Relaxed structures from a DFT study of O on N's site in BN (F-43m)

They can include metastable forms and reference structures, such as a clean host or a free molecule. Learned potentials proposed many of the starting structures, and made any amorphous part.

A periodic cell (B64N63O, charge +1), relaxed in r2SCAN:
128
Lattice="-7.2194 0 7.2194 0 7.2194 7.2194 -7.2194 7.2194 0" pbc="T T T"
B -1.81 3.615 1.812
B -3.602 5.407 1.811
B -5.368 7.171 1.85
B -0.046 1.85 1.851
N -2.707 2.706 2.706
N -4.51 4.51 2.707
N -6.314 6.32 2.701
N -8.117 8.122 2.701
B -1.811 1.809 3.616
B -3.608 3.609 3.611
B -0.006 3.615 3.616
B -9.024 5.413 3.61
B -5.407 5.406 3.617
B -1.805 5.412 3.611
B -7.217 7.22 3.618
B -3.603 7.211 3.616
B -5.415 9.02 3.618
N -4.511 2.706 4.51
N -6.316 4.51 4.511
N -2.706 4.511 4.511
N -8.12 6.316 4.509
N -4.51 6.315 4.511
N -9.926 8.12 4.511
N -6.316 8.12 4.511
N -8.122 9.926 4.511
B -3.603 1.81 5.408
B -9.023 3.608 5.415
B -5.407 3.614 5.409
B -1.804 3.609 5.415
B -10.828 5.413 5.414
B -7.217 5.415 5.417
B -3.608 5.413 5.415
B -0.005 5.407 5.409
B -9.022 7.219 5.416
B -5.413 7.218 5.418
B -1.809 7.212 5.409
B -7.219 9.023 5.418
B -3.61 9.021 5.416
B -5.415 10.826 5.416
N -6.315 2.7 6.321
N -8.12 4.509 6.317
N -4.511 4.511 6.315
N -9.927 6.316 6.317
N -6.316 6.316 6.316
N -2.706 6.315 6.315
N -11.736 8.122 6.32
N -8.121 8.121 6.316
N -4.511 8.12 6.316
N -9.925 9.925 6.315
N -6.317 9.925 6.316
N -8.122 11.73 6.315
B -5.368 1.849 7.172
B -7.217 3.617 7.221
B -3.602 3.614 7.213
B -9.021 5.415 7.221
B -5.413 5.417 7.219
B -1.81 5.407 7.214
B -10.82 7.219 7.221
B -7.218 7.219 7.22
B -3.612 7.218 7.219
B -0.041 7.175 7.177
B -9.02 9.023 7.219
B -5.414 9.022 7.22
B -1.813 9.021 7.221
B -7.219 10.825 7.219
B -3.61 10.826 7.221
B -5.415 12.624 7.221
N -8.116 2.701 8.122
N -9.925 4.511 8.121
N -6.316 4.512 8.12
N -11.736 6.32 8.122
N -8.12 6.316 8.121
N -4.511 6.316 8.12
O -13.537 8.116 8.12
N -9.925 8.12 8.12
N -6.316 8.121 8.12
N -2.707 8.12 8.12
N -11.737 9.919 8.118
N -8.12 9.925 8.12
N -4.511 9.925 8.121
N -9.926 11.729 8.12
N -6.316 11.729 8.12
N -8.116 13.54 8.119
B -5.416 3.617 9.022
B -7.219 5.417 9.025
B -3.61 5.415 9.023
B -9.02 7.217 9.025
B -5.415 7.219 9.023
B -1.813 7.22 9.023
B -10.82 9.021 9.022
B -7.218 9.022 9.023
B -3.612 9.023 9.025
B -9.022 10.826 9.023
B -5.413 10.824 9.025
B -7.217 12.624 9.023
N -8.122 4.511 9.926
N -9.925 6.315 9.926
N -6.317 6.316 9.925
N -11.736 8.118 9.919
N -8.121 8.12 9.925
N -4.512 8.12 9.925
N -13.537 9.92 9.92
N -9.928 9.924 9.924
N -6.316 9.925 9.925
N -11.732 11.728 9.924
N -8.12 11.731 9.924
N -9.924 13.536 9.924
B -5.415 5.415 10.827
B -7.219 7.218 10.826
B -3.61 7.219 10.827
B -9.022 9.021 10.828
B -5.413 9.023 10.825
B -10.829 10.827 10.829
B -7.217 10.826 10.828
N -8.121 6.315 11.73
N -9.926 8.12 11.73
N -6.316 8.12 11.729
N -11.732 9.924 11.728
N -8.12 9.924 11.731
N -13.536 11.73 11.73
N -9.926 11.73 11.73
N -11.732 13.536 11.731
B -5.415 7.22 12.625
B -7.217 9.021 12.625
N -8.115 8.119 13.541
N -9.924 9.925 13.536
N -11.731 11.731 13.536
N -13.536 13.54 13.54

A periodic cell (B64N63O, charge -1), relaxed in r2SCAN:
128
Lattice="-7.2194 0 7.2194 0 7.2194 7.2194 -7.2194 7.2194 0" pbc="T T T"
B -1.801 3.603 1.806
B -3.614 5.415 1.807
N -2.707 2.701 2.701
N -4.516 4.509 2.701
N -6.313 6.33 2.696
N -8.106 8.124 2.695
B -1.801 1.804 3.605
B -3.61 3.606 3.609
B -5.413 5.416 3.605
B -7.216 7.221 3.606
N -4.515 2.702 4.509
N -6.319 4.509 4.508
N -2.712 4.505 4.505
N -8.12 6.316 4.508
N -4.52 6.313 4.504
N -9.927 8.117 4.509
N -6.316 8.12 4.51
N -8.123 9.917 4.504
B -3.615 1.805 5.419
B -5.412 3.602 5.418
B -7.218 5.411 5.413
B -3.625 5.412 5.416
B -9.025 7.218 5.413
B -5.413 7.217 5.413
B -7.22 9.024 5.413
B -9.024 10.812 5.416
B -0.071 5.471 5.474
B -1.747 7.147 5.471
N -6.313 2.696 6.329
N -8.12 4.508 6.316
N -4.52 4.504 6.313
N -9.928 6.316 6.317
N -6.318 6.314 6.313
N -2.762 6.305 6.306
N -11.74 8.124 6.329
N -8.123 8.118 6.313
N -4.516 8.12 6.312
N -9.932 9.916 6.313
N -6.316 9.92 6.312
N -8.132 11.674 6.307
B -0.355 6.862 6.865
B -1.744 5.472 7.147
B -7.215 3.605 7.222
B -9.024 5.412 7.22
B -5.412 5.411 7.219
B -10.832 7.221 7.223
B -7.22 7.217 7.218
B -3.62 7.206 7.21
B -9.025 9.025 7.219
B -5.415 9.021 7.213
B -12.604 9.052 7.225
B -10.821 10.834 7.225
B -7.23 10.817 7.21
B -3.612 10.825 7.212
N -8.106 2.695 8.123
N -9.927 4.508 8.117
N -6.316 4.51 8.121
N -11.741 6.33 8.124
N -8.122 6.314 8.118
N -4.516 6.312 8.12
N -9.926 8.12 8.12
N -6.318 8.118 8.118
N -2.703 8.114 8.115
N -11.723 9.933 8.124
N -8.124 9.92 8.12
N -4.513 9.923 8.117
N -9.941 11.716 8.12
N -6.322 11.733 8.115
O -13.433 8.223 8.221
N -8.14 13.514 8.161
B -7.219 5.411 9.026
B -9.025 7.217 9.026
B -5.413 7.211 9.024
B -10.821 9.028 9.031
B -7.225 9.023 9.024
B -3.608 9.016 9.018
B -12.628 10.835 9.031
B -9.034 10.834 9.015
B -5.42 10.828 9.018
B -10.823 12.622 9.015
B -7.228 12.641 9.021
B -9.014 14.428 9.021
B -12.607 7.224 9.051
B -14.432 9.048 9.05
N -8.124 4.503 9.917
N -9.933 6.312 9.917
N -6.316 6.313 9.919
N -11.722 8.122 9.934
N -8.123 8.121 9.92
N -4.513 8.117 9.923
N -13.534 9.934 9.934
N -9.924 9.926 9.926
N -6.319 9.924 9.923
N -11.73 11.731 9.926
N -8.122 11.729 9.926
N -9.926 13.533 9.925
B -9.023 5.413 10.815
B -10.821 7.222 10.837
B -7.229 7.207 10.818
B -12.628 9.028 10.837
B -9.032 9.013 10.835
B -5.419 9.017 10.83
B -14.433 10.836 10.838
B -10.829 10.827 10.829
B -7.226 10.824 10.826
B -12.642 12.623 10.835
B -9.024 12.632 10.824
B -10.831 14.429 10.826
N -8.129 6.308 11.674
N -9.939 8.12 11.716
N -6.321 8.115 11.731
N -11.73 9.926 11.732
N -8.122 9.925 11.729
N -13.535 11.718 11.716
N -9.925 11.73 11.73
N -11.73 13.534 11.729
B -10.822 9.012 12.625
B -7.227 9.018 12.643
B -12.643 10.835 12.625
B -9.024 10.822 12.633
B -10.833 12.632 12.633
B -12.636 14.429 12.644
N -8.139 8.16 13.514
N -9.927 9.925 13.533
N -11.73 11.73 13.534
N -13.495 13.518 13.516
B -9.014 9.017 14.43
B -12.638 12.643 14.43

A periodic cell (B64N63O, atomic moments summing to 0.5 μB), relaxed in r2SCAN:
128
Lattice="-7.2194 0 7.2194 0 7.2194 7.2194 -7.2194 7.2194 0" pbc="T T T"
B -1.804 3.603 1.803
B -3.614 5.413 1.804
B -5.38 7.221 1.84
B -7.215 9.055 1.84
N -2.707 2.702 2.701
N -4.514 4.51 2.703
N -6.315 6.329 2.691
N -8.108 8.121 2.69
B -1.805 1.802 3.606
B -3.613 3.603 3.608
B -5.415 5.412 3.606
B -1.807 5.409 3.602
B -7.215 7.221 3.606
B -3.607 7.216 3.612
B -5.412 9.025 3.618
B -7.22 10.83 3.614
N -4.516 2.701 4.509
N -6.318 4.508 4.508
N -2.712 4.506 4.504
N -8.119 6.317 4.506
N -4.514 6.31 4.506
N -9.928 8.118 4.508
N -6.316 8.12 4.511
N -8.126 9.922 4.505
B -3.614 1.802 5.414
B -5.415 3.603 5.414
B -7.219 5.411 5.412
B -3.616 5.408 5.414
B -0.009 5.404 5.405
B -9.025 7.217 5.414
B -5.415 7.214 5.413
B -1.813 7.209 5.404
B -7.221 9.023 5.412
B -3.608 9.019 5.412
B -9.029 10.821 5.412
B -5.418 10.828 5.412
N -6.316 2.69 6.329
N -8.12 4.507 6.315
N -4.518 4.505 6.312
N -9.93 6.316 6.315
N -6.319 6.313 6.313
N -2.724 6.309 6.307
N -11.746 8.121 6.329
N -8.122 8.119 6.313
N -4.514 8.118 6.31
N -9.931 9.919 6.312
N -6.317 9.922 6.312
N -8.129 11.712 6.307
B -0.24 6.977 6.983
B -7.217 3.605 7.221
B -3.605 3.611 7.217
B -9.026 5.411 7.218
B -5.415 5.412 7.218
B -1.816 5.402 7.208
B -10.831 7.22 7.222
B -7.221 7.216 7.218
B -3.615 7.212 7.214
B -9.024 9.022 7.218
B -5.415 9.019 7.216
B -1.802 9.015 7.213
B -12.595 9.06 7.221
B -7.225 10.822 7.213
B -3.612 10.825 7.218
B -5.422 12.634 7.214
N -8.105 2.689 8.121
N -9.928 4.508 8.119
N -6.316 4.509 8.12
N -11.747 6.331 8.121
N -8.123 6.312 8.118
N -4.515 6.313 8.118
N -9.928 8.121 8.12
N -6.319 8.118 8.117
N -2.707 8.115 8.115
N -11.718 9.938 8.121
N -8.122 9.921 8.118
N -4.515 9.922 8.117
N -9.937 11.719 8.117
N -6.322 11.728 8.115
N -8.153 13.503 8.125
O -13.419 8.236 8.234
B -7.221 5.411 9.024
B -3.61 5.411 9.02
B -9.025 7.215 9.023
B -5.418 7.214 9.023
B -10.82 9.027 9.029
B -7.223 9.018 9.023
B -3.61 9.018 9.019
B -12.629 10.837 9.029
B -9.025 10.826 9.02
B -5.418 10.827 9.02
B -7.226 12.634 9.016
B -9.022 14.429 9.017
N -8.125 4.504 9.92
N -9.931 6.311 9.92
N -6.318 6.311 9.923
N -11.719 8.121 9.936
N -8.126 8.118 9.923
N -4.514 8.118 9.921
N -13.535 9.938 9.936
N -9.924 9.927 9.926
N -6.319 9.923 9.92
N -11.728 11.731 9.926
N -8.122 11.728 9.923
N -9.927 13.533 9.924
B -7.224 7.213 10.823
B -3.612 7.215 10.826
B -9.027 9.019 10.83
B -5.419 9.018 10.826
B -10.829 10.827 10.832
B -7.221 10.824 10.826
B -12.636 12.63 10.829
B -9.022 12.632 10.826
N -8.128 6.309 11.711
N -9.937 8.115 11.719
N -6.32 8.116 11.73
N -11.732 9.924 11.732
N -8.122 9.925 11.728
N -13.54 11.72 11.719
N -9.926 11.73 11.728
N -11.731 13.534 11.728
B -7.227 9.014 12.636
B -9.025 10.825 12.633
B -10.832 12.63 12.634
B -12.641 14.429 12.636
N -8.15 8.126 13.506
N -9.928 9.924 13.534
N -11.733 11.728 13.534
N -13.53 13.505 13.505

A periodic cell (B64N63O, atomic moments summing to 0.4 μB), relaxed in r2SCAN:
128
Lattice="-7.2194 0 7.2194 0 7.2194 7.2194 -7.2194 7.2194 0" pbc="T T T"
B -3.611 1.803 1.807
B -5.413 3.606 1.807
B -1.807 3.612 1.811
B -7.221 5.412 1.808
B -3.606 5.41 1.811
B -9.024 7.216 1.808
B -0.052 1.854 1.861
B -5.362 7.167 1.86
N -2.707 2.706 2.706
N -4.511 4.51 2.706
N -6.314 6.318 2.703
N -8.119 8.122 2.704
B -5.412 1.805 3.606
B -1.807 1.809 3.612
B -3.61 3.607 3.609
B -0.005 3.611 3.612
B -9.021 5.415 3.607
B -5.408 5.411 3.612
B -7.221 7.217 3.61
B -3.607 7.213 3.612
N -4.511 2.706 4.51
N -6.316 4.511 4.51
N -2.706 4.511 4.511
N -8.12 6.317 4.511
N -4.511 6.315 4.512
N -9.925 8.122 4.51
N -6.316 8.12 4.511
N -8.121 9.926 4.512
B -3.606 1.809 5.413
B -9.022 3.607 5.416
B -5.409 3.611 5.414
B -10.829 5.414 5.416
B -7.218 5.414 5.417
B -3.61 5.414 5.417
B -0.004 5.411 5.414
B -12.631 7.217 5.415
B -9.022 7.219 5.417
B -5.413 7.217 5.418
B -1.806 7.213 5.413
B -7.219 9.023 5.419
B -3.61 9.021 5.417
B -9.022 10.827 5.417
B -5.415 10.826 5.417
N -6.316 2.704 6.317
N -8.12 4.51 6.316
N -4.511 4.512 6.315
N -9.926 6.317 6.316
N -6.316 6.316 6.316
N -2.707 6.315 6.315
N -11.731 8.121 6.316
N -8.12 8.12 6.316
N -4.512 8.12 6.316
N -9.924 9.926 6.315
N -6.316 9.925 6.316
N -8.121 11.729 6.315
B -5.352 1.862 7.159
B -7.22 3.609 7.218
B -3.608 3.609 7.214
B -9.022 5.415 7.219
B -5.412 5.416 7.218
B -1.805 5.412 7.214
B -10.827 7.217 7.218
B -7.219 7.218 7.218
B -3.612 7.216 7.218
B -0.058 7.161 7.162
B -9.02 9.024 7.218
B -5.413 9.023 7.218
B -1.806 9.023 7.217
B -7.221 10.825 7.218
B -3.611 10.826 7.219
B -5.413 12.63 7.218
N -8.118 2.702 8.123
N -9.926 4.511 8.12
N -6.316 4.51 8.12
N -11.734 6.319 8.123
N -8.12 6.316 8.121
N -4.512 6.316 8.12
O -13.536 8.119 8.123
N -9.926 8.121 8.12
N -6.316 8.12 8.121
N -2.706 8.12 8.12
N -11.732 9.923 8.12
N -8.12 9.925 8.12
N -4.511 9.925 8.121
N -9.926 11.73 8.119
N -6.316 11.73 8.12
N -8.119 13.537 8.12
B -7.219 5.415 9.026
B -3.611 5.415 9.025
B -9.021 7.218 9.026
B -5.413 7.217 9.026
B -10.828 9.024 9.028
B -7.219 9.023 9.026
B -12.631 10.829 9.027
B -9.021 10.826 9.025
N -8.121 4.511 9.925
N -9.925 6.315 9.925
N -6.317 6.316 9.925
N -11.733 8.118 9.923
N -8.121 8.12 9.925
N -4.511 8.121 9.925
N -13.538 9.922 9.923
N -9.926 9.925 9.924
N -6.315 9.925 9.925
N -11.731 11.729 9.924
N -8.12 11.73 9.924
N -9.926 13.535 9.924
B -9.022 5.414 10.828
B -5.413 5.415 10.826
B -7.22 7.217 10.826
B -3.61 7.218 10.826
B -12.631 9.024 10.83
B -9.021 9.023 10.826
B -10.831 10.825 10.827
B -7.219 10.826 10.826
N -8.121 6.315 11.729
N -9.926 8.119 11.729
N -6.316 8.12 11.73
N -11.732 9.924 11.73
N -8.12 9.924 11.73
N -13.536 11.73 11.73
N -9.926 11.73 11.73
N -11.731 13.536 11.73
B -7.221 9.024 12.634
N -8.12 8.12 13.536
N -9.925 9.924 13.535
N -11.731 11.73 13.535
N -13.536 13.537 13.537

A periodic cell (B64N63O, charge -1), relaxed in r2SCAN:
128
Lattice="-7.2194 0 7.2194 0 7.2194 7.2194 -7.2194 7.2194 0" pbc="T T T"
B -1.795 1.793 0.026
B -3.605 3.596 0.019
B -3.607 1.792 1.834
B -5.409 3.589 1.82
B -1.804 3.604 1.824
B -3.603 5.393 1.818
B -9.015 7.189 1.829
B -5.39 7.173 1.817
B -0.344 2.119 2.169
N -2.744 2.726 2.693
N -4.512 4.497 2.722
N -6.31 6.3 2.708
N -8.106 8.014 2.705
B -1.508 2.062 3.333
B -5.402 1.786 3.625
B -3.61 3.581 3.623
B -9.024 5.4 3.626
B -5.41 5.394 3.619
B -1.801 5.407 3.625
B -7.231 7.196 3.619
B -3.611 7.2 3.623
B -5.422 9.015 3.618
B -7.221 10.825 3.627
B -10.807 7.217 3.657
N -4.509 2.685 4.528
N -6.313 4.491 4.525
N -2.705 4.494 4.526
N -8.123 6.288 4.527
N -4.511 6.298 4.523
N -6.317 8.108 4.521
N -9.983 8.047 4.585
N -8.091 9.948 4.566
B -7.21 1.783 5.43
B -9.021 3.593 5.433
B -5.404 3.583 5.428
B -10.827 5.396 5.432
B -7.223 5.4 5.428
B -3.605 5.392 5.428
B -9.053 7.219 5.41
B -5.417 7.205 5.425
B -1.799 7.199 5.436
B -10.805 8.971 5.409
B -7.229 9.014 5.429
B -3.609 9.009 5.433
B -9.019 10.802 5.434
B -5.414 10.815 5.427
B -7.214 12.613 5.427
N -6.31 2.674 6.34
N -8.115 4.494 6.329
N -4.51 4.492 6.331
N -9.924 6.286 6.34
N -6.315 6.301 6.328
N -2.704 6.299 6.331
N -11.732 8.097 6.336
N -8.121 8.105 6.328
N -4.51 8.104 6.33
N -9.925 9.904 6.331
N -6.312 9.91 6.332
N -8.119 11.716 6.334
B -7.219 3.587 7.238
B -9.029 5.398 7.232
B -5.413 5.398 7.235
B -10.821 7.19 7.231
B -7.222 7.206 7.228
B -3.604 7.204 7.24
B -12.605 8.994 7.207
B -9.022 9.003 7.224
B -5.411 9.011 7.234
B -10.825 10.802 7.227
B -7.217 10.808 7.233
B -9.018 12.612 7.231
B -5.409 12.605 7.231
B -7.212 14.392 7.213
O -13.432 7.997 8.037
N -8.145 2.723 8.105
N -9.934 4.515 8.128
N -6.314 4.496 8.135
N -11.724 6.285 8.138
N -8.12 6.305 8.13
N -4.508 6.3 8.136
N -9.924 8.101 8.133
N -6.313 8.106 8.134
N -2.7 8.105 8.141
N -11.739 9.893 8.131
N -8.121 9.907 8.135
N -4.51 9.908 8.134
N -9.925 11.71 8.135
N -6.313 11.709 8.134
N -8.105 13.514 8.126
B -7.219 5.412 9.042
B -9.021 7.201 9.036
B -5.405 7.206 9.046
B -10.829 9.001 9.033
B -7.215 9.007 9.037
B -12.633 10.806 9.043
B -9.023 10.809 9.038
B -10.825 12.618 9.047
B -7.212 12.611 9.037
N -8.12 4.543 9.941
N -9.929 6.306 9.941
N -6.31 6.306 9.941
N -11.741 8.102 9.925
N -8.118 8.104 9.939
N -4.508 8.104 9.944
N -9.926 9.903 9.938
N -6.314 9.908 9.94
N -11.727 11.713 9.937
N -8.118 11.71 9.938
N -9.924 13.51 9.941
N -13.504 9.946 9.967
B -7.212 7.203 10.845
B -9.021 9.004 10.844
B -10.829 10.812 10.843
B -7.215 10.809 10.843
B -12.629 12.619 10.853
N -8.119 6.307 11.749
N -9.924 8.104 11.747
N -6.31 8.101 11.746
N -11.727 9.907 11.745
N -8.118 9.905 11.747
N -9.925 11.708 11.745
N -11.736 13.504 11.746
N -13.525 11.736 11.755
B -12.623 14.412 12.646
N -9.923 9.907 13.549
N -13.535 13.507 13.544
N -8.103 8.102 13.562
N -11.729 11.707 13.551

A periodic cell (B140N139O, charge +1), relaxed in r2SCAN:
280
Lattice="0 -10.829 -7.2194 10.829 7.2194 0 7.2194 0 10.829" pbc="T T T"
O 0.902 -9.928 -6.318
N 2.7 -8.128 -6.32
N 9.933 -4.505 -6.319
B 3.618 -9.025 -5.416
B 1.803 -7.211 -5.415
B 5.415 -7.218 -5.417
B 7.217 -5.414 -5.418
B 9.015 -3.608 -5.416
B 10.78 -1.756 -5.365
N 2.701 -9.929 -4.52
N 0.9 -8.129 -4.518
N 4.509 -8.124 -4.516
N 2.704 -6.32 -4.514
N 6.316 -6.316 -4.515
N 4.508 -4.512 -4.512
N 8.123 -4.508 -4.515
N 6.313 -2.705 -4.51
N 9.932 -2.704 -4.518
B 1.804 -9.026 -3.601
B 3.609 -7.22 -3.611
B 7.22 -7.218 -3.613
B 1.802 -5.414 -3.608
B 5.413 -5.414 -3.611
B 9.025 -5.412 -3.613
B 3.607 -3.61 -3.608
B 7.216 -3.607 -3.609
B 10.831 -3.608 -3.602
B 5.41 -1.803 -3.607
B 9.015 -1.798 -3.6
B 10.822 0.007 -3.6
N 2.705 -8.125 -2.71
N 6.317 -8.122 -2.711
N 4.51 -6.319 -2.709
N 8.123 -6.313 -2.712
N 2.704 -4.513 -2.706
N 6.316 -4.511 -2.709
N 9.929 -4.508 -2.712
N 4.507 -2.706 -2.703
N 8.121 -2.704 -2.708
N 11.732 -2.707 -2.709
N 6.312 -0.901 -2.704
N 9.924 -0.901 -2.706
N 8.119 0.903 -2.705
N 11.728 0.899 -2.708
B 3.611 -9.027 -1.804
B 5.415 -7.22 -1.807
B 3.609 -5.417 -1.805
B 7.219 -5.414 -1.807
B 10.833 -5.413 -1.807
B 1.802 -3.612 -1.804
B 5.413 -3.61 -1.804
B 9.024 -3.606 -1.805
B 12.637 -3.611 -1.802
B 3.607 -1.804 -1.803
B 7.215 -1.802 -1.801
B 10.828 -1.803 -1.8
B 5.413 0.004 -1.803
B 9.02 0.002 -1.8
B 12.632 -0.002 -1.802
B 7.217 1.807 -1.804
B 10.826 1.804 -1.802
N 4.514 -8.125 -0.903
N 8.124 -8.12 -0.906
N 2.707 -6.321 -0.902
N 6.318 -6.319 -0.904
N 9.928 -6.314 -0.907
N 4.511 -4.514 -0.901
N 8.123 -4.51 -0.905
N 11.733 -4.511 -0.905
N 2.704 -2.706 -0.898
N 6.314 -2.706 -0.901
N 9.926 -2.705 -0.903
N 13.538 -2.709 -0.903
N 0.9 -0.896 -0.895
N 4.507 -0.9 -0.898
N 8.12 -0.901 -0.9
N 11.731 -0.903 -0.901
N 6.315 0.904 -0.901
N 9.925 0.902 -0.9
N 8.121 2.708 -0.902
N 11.73 2.705 -0.901
N 9.926 4.512 -0.903
B 5.416 -9.027 -0.003
B 3.611 -7.222 0
B 7.222 -7.219 -0.004
B 5.416 -5.417 0
B 9.027 -5.411 -0.004
B 12.636 -5.413 -0.002
B 3.61 -3.613 0.003
B 7.22 -3.609 0
B 10.83 -3.608 -0.001
B 14.439 -3.612 -0.002
B 1.804 -1.814 0.002
B 5.415 -1.805 0.003
B 9.023 -1.803 0.002
B 12.635 -1.806 0.001
B 3.617 0.002 0.002
B 7.218 0.001 0.002
B 10.829 0 0.003
B 5.418 1.808 -0.001
B 9.023 1.804 0.001
B 12.634 1.801 0.001
B 7.218 3.61 -0.002
B 10.827 3.604 -0.001
B 9.017 5.407 -0.007
N 6.321 -8.125 0.904
N 4.516 -6.322 0.904
N 8.126 -6.318 0.902
N 11.732 -6.314 0.9
N 2.709 -4.516 0.905
N 6.319 -4.515 0.903
N 9.928 -4.51 0.9
N 13.537 -4.512 0.902
N 4.511 -2.708 0.906
N 8.122 -2.707 0.902
N 11.732 -2.707 0.902
N 15.344 -2.71 0.904
N 2.701 -0.897 0.906
N 6.316 -0.903 0.905
N 9.926 -0.902 0.903
N 13.539 -0.905 0.904
N 4.511 0.903 0.903
N 8.121 0.902 0.903
N 11.733 0.901 0.904
N 6.316 2.709 0.901
N 9.927 2.707 0.902
N 8.123 4.516 0.9
N 11.732 4.512 0.903
B 7.221 -9.026 1.796
B 5.417 -7.222 1.806
B 9.031 -7.21 1.795
B 3.613 -5.42 1.806
B 7.223 -5.414 1.804
B 10.832 -5.409 1.801
B 5.418 -3.614 1.807
B 9.026 -3.608 1.804
B 12.633 -3.608 1.803
B 16.237 -3.617 1.797
B 3.619 -1.814 1.812
B 7.222 -1.806 1.806
B 10.829 -1.804 1.805
B 14.438 -1.808 1.805
B 5.42 -0.001 1.807
B 9.025 0 1.806
B 12.635 -0.002 1.806
B 7.221 1.806 1.804
B 10.83 1.803 1.805
B 9.024 3.609 1.802
B 12.637 3.602 1.806
B 10.831 5.406 1.802
B 1.854 -0.049 1.853
N 6.324 -9.929 2.714
N 8.125 -8.128 2.713
N 6.321 -6.322 2.71
N 9.928 -6.316 2.705
N 4.516 -4.517 2.709
N 8.124 -4.513 2.707
N 11.731 -4.51 2.706
N 15.342 -4.512 2.706
N 6.319 -2.709 2.708
N 9.927 -2.707 2.707
N 13.536 -2.708 2.708
N 4.513 -0.905 2.708
N 8.122 -0.903 2.708
N 11.732 -0.903 2.708
N 15.345 -0.906 2.711
N 6.318 0.902 2.706
N 9.927 0.903 2.707
N 13.539 0.899 2.709
N 8.123 2.71 2.705
N 11.734 2.706 2.707
N 9.93 4.516 2.703
N 13.54 4.51 2.708
N 11.735 6.323 2.7
B 9.073 -8.975 3.56
B 7.221 -7.212 3.612
B 10.836 -7.21 3.602
B 5.417 -5.417 3.613
B 9.026 -5.409 3.608
B 12.633 -5.412 3.607
B 7.222 -3.611 3.611
B 10.829 -3.607 3.609
B 14.433 -3.611 3.608
B 5.42 -1.809 3.612
B 9.025 -1.805 3.61
B 12.632 -1.805 3.61
B 16.235 -1.807 3.612
B 3.619 -0.008 3.616
B 7.222 0 3.61
B 10.829 0 3.609
B 14.437 -0.002 3.613
B 5.417 1.803 3.608
B 9.025 1.806 3.607
B 12.636 1.801 3.61
B 10.832 3.608 3.607
B 14.444 3.604 3.613
B 12.643 5.406 3.616
N 8.122 -6.318 4.512
N 11.728 -6.317 4.509
N 6.319 -4.514 4.514
N 9.926 -4.511 4.512
N 13.534 -4.511 4.511
N 4.515 -2.71 4.513
N 8.123 -2.708 4.512
N 11.73 -2.706 4.513
N 15.341 -2.707 4.513
N 6.319 -0.904 4.511
N 9.926 -0.902 4.513
N 13.535 -0.903 4.515
N 17.152 -0.91 4.516
N 4.512 0.899 4.509
N 8.123 0.904 4.511
N 11.731 0.902 4.512
N 15.343 0.898 4.516
N 9.928 2.71 4.508
N 13.538 2.705 4.512
N 11.735 4.514 4.508
N 13.539 6.315 4.51
B 7.218 -5.412 5.418
B 10.828 -5.412 5.413
B 5.416 -3.612 5.416
B 9.024 -3.609 5.415
B 12.63 -3.609 5.415
B 7.221 -1.807 5.414
B 10.827 -1.804 5.415
B 14.432 -1.804 5.418
B 5.417 -0.003 5.414
B 9.024 0.001 5.413
B 12.63 0.001 5.416
B 16.235 0.007 5.423
B 7.221 1.805 5.411
B 10.83 1.806 5.411
B 14.437 1.805 5.418
B 9.026 3.613 5.41
B 12.637 3.608 5.414
B 14.443 5.411 5.416
N 8.12 -4.513 6.318
N 6.318 -2.708 6.317
N 9.924 -2.706 6.32
N 8.121 -0.902 6.317
N 11.728 -0.901 6.32
N 15.339 -0.901 6.32
N 6.319 0.901 6.315
N 9.926 0.905 6.316
N 13.534 0.902 6.319
N 17.144 0.901 6.32
N 11.731 2.709 6.315
N 15.341 2.706 6.318
N 13.538 4.512 6.316
N 15.343 6.316 6.316
B 7.217 -3.611 7.22
B 9.021 -1.805 7.219
B 7.219 -0.002 7.214
B 10.827 0.003 7.218
B 14.433 0.003 7.224
B 9.026 1.808 7.212
B 12.634 1.808 7.218
B 16.24 1.807 7.223
B 10.832 3.615 7.213
B 14.438 3.609 7.218
B 16.242 5.411 7.216
N 8.119 -2.706 8.125
N 6.316 -0.904 8.122
N 9.922 -0.899 8.126
N 8.122 0.903 8.122
N 11.728 0.907 8.124
N 9.928 2.711 8.12
N 13.535 2.709 8.122
N 17.145 2.706 8.123
N 15.341 4.512 8.121
B 7.213 -1.813 9.017
B 9.022 0.002 9.016
B 10.836 1.814 9.015
B 12.636 3.614 9.02
B 16.24 3.607 9.023
B 14.436 5.413 9.021
N 9.919 0.906 9.933
N 11.73 2.71 9.925
N 13.536 4.514 9.925
B 18.002 7.172 10.782
